Relaxed structures: LiZn

In LiZn, every Li atom was replaced by Cu, Ag or Cd. Each began in the structure of LiZn, and the atoms and the lattice relaxed within its symmetry.

LiZn (Fd-3m), relaxed in r2SCAN (VASP):
{"group": "Fd-3m", "origin": 2, "cell": {"a": 6.086}, "sites": [["Li", "8a", 0.125, 0.125, 0.125], ["Zn", "8b", 0.125, 0.125, 0.625]]}

LiZn (Fd-3m), relaxed in r2SCAN+rVV10 (VASP):
{"group": "Fd-3m", "origin": 2, "cell": {"a": 6.083}, "sites": [["Li", "8a", 0.125, 0.125, 0.125], ["Zn", "8b", 0.125, 0.125, 0.625]]}

CuZn (Fd-3m), unstable to distortion according to a learned potential, relaxed in r2SCAN (VASP):
{"group": "Fd-3m", "origin": 2, "cell": {"a": 5.852}, "sites": [["Cu", "8a", 0.125, 0.125, 0.125], ["Zn", "8b", 0.125, 0.125, 0.625]]}

CuZn (Fd-3m), unstable to distortion according to a learned potential, relaxed in PBEsol (VASP):
{"group": "Fd-3m", "origin": 2, "cell": {"a": 5.832}, "sites": [["Cu", "8a", 0.125, 0.125, 0.125], ["Zn", "8b", 0.125, 0.125, 0.625]]}

CuZn (Fd-3m), unstable to distortion according to a learned potential, relaxed in LDA (GPAW):
{"group": "Fd-3m", "origin": 2, "cell": {"a": 5.741}, "sites": [["Cu", "8a", 0.125, 0.125, 0.125], ["Zn", "8b", 0.125, 0.125, 0.625]]}

CuZn (Fd-3m), unstable to distortion according to a learned potential, relaxed in r2SCAN+rVV10 (VASP):
{"group": "Fd-3m", "origin": 2, "cell": {"a": 5.83}, "sites": [["Cu", "8a", 0.125, 0.125, 0.125], ["Zn", "8b", 0.125, 0.125, 0.625]]}

AgZn (Fd-3m), unstable to distortion according to a learned potential, relaxed in r2SCAN (VASP):
{"group": "Fd-3m", "origin": 2, "cell": {"a": 6.32}, "sites": [["Ag", "8a", 0.125, 0.125, 0.125], ["Zn", "8b", 0.125, 0.125, 0.625]]}

AgZn (Fd-3m), unstable to distortion according to a learned potential, relaxed in LDA (GPAW):
{"group": "Fd-3m", "origin": 2, "cell": {"a": 6.181}, "sites": [["Ag", "8a", 0.125, 0.125, 0.125], ["Zn", "8b", 0.125, 0.125, 0.625]]}

AgZn (Fd-3m), unstable to distortion according to a learned potential, relaxed in r2SCAN+rVV10 (VASP):
{"group": "Fd-3m", "origin": 2, "cell": {"a": 6.289}, "sites": [["Ag", "8a", 0.125, 0.125, 0.125], ["Zn", "8b", 0.125, 0.125, 0.625]]}

CdZn (Fd-3m), unstable to distortion according to a learned potential, relaxed in r2SCAN (VASP):
{"group": "Fd-3m", "origin": 2, "cell": {"a": 6.673}, "sites": [["Cd", "8a", 0.125, 0.125, 0.125], ["Zn", "8b", 0.125, 0.125, 0.625]]}

CdZn (Fd-3m), unstable to distortion according to a learned potential, relaxed in LDA (GPAW):
{"group": "Fd-3m", "origin": 2, "cell": {"a": 6.497}, "sites": [["Cd", "8a", 0.125, 0.125, 0.125], ["Zn", "8b", 0.125, 0.125, 0.625]]}

CdZn (Fd-3m), unstable to distortion according to a learned potential, relaxed in r2SCAN+rVV10 (VASP):
{"group": "Fd-3m", "origin": 2, "cell": {"a": 6.627}, "sites": [["Cd", "8a", 0.125, 0.125, 0.125], ["Zn", "8b", 0.125, 0.125, 0.625]]}

AgZn (Fd-3m), held on the lattice of LiZn, relaxed in r2SCAN (VASP):
{"group": "Fd-3m", "origin": 2, "cell": {"a": 6.086}, "sites": [["Ag", "8a", 0.125, 0.125, 0.125], ["Zn", "8b", 0.125, 0.125, 0.625]]}

AgZn (Fd-3m), held on the lattice of LiZn, relaxed in PBEsol (VASP):
{"group": "Fd-3m", "origin": 2, "cell": {"a": 6.059}, "sites": [["Ag", "8a", 0.125, 0.125, 0.125], ["Zn", "8b", 0.125, 0.125, 0.625]]}

AgZn (Fd-3m), held on the lattice of LiZn, relaxed in LDA (GPAW):
{"group": "Fd-3m", "origin": 2, "cell": {"a": 5.954}, "sites": [["Ag", "8a", 0.125, 0.125, 0.125], ["Zn", "8b", 0.125, 0.125, 0.625]]}

AgZn (Fd-3m), held on the lattice of LiZn, relaxed in r2SCAN+rVV10 (VASP):
{"group": "Fd-3m", "origin": 2, "cell": {"a": 6.083}, "sites": [["Ag", "8a", 0.125, 0.125, 0.125], ["Zn", "8b", 0.125, 0.125, 0.625]]}
